Relaxed structures: Sc4GaN5

In Sc4GaN5, every Sc atom was replaced by Al, Y or In. Each began in the structure of Sc4GaN5, and the atoms and the lattice relaxed within its symmetry.

Y4GaN5 (R-3m), held on the lattice of Sc4GaN5, relaxed in PBEsol (VASP):
{"group": "R-3m", "cell": {"a": 3.142, "c": 38.002}, "sites": [["Ga", "3b", 0, 0, 0.5], ["N", "3a", 0, 0, 0], ["N", "6c", 0, 0, 0.1939], ["N", "6c", 0, 0, 0.4038], ["Y", "6c", 0, 0, 0.1058], ["Y", "6c", 0, 0, 0.2981]]}
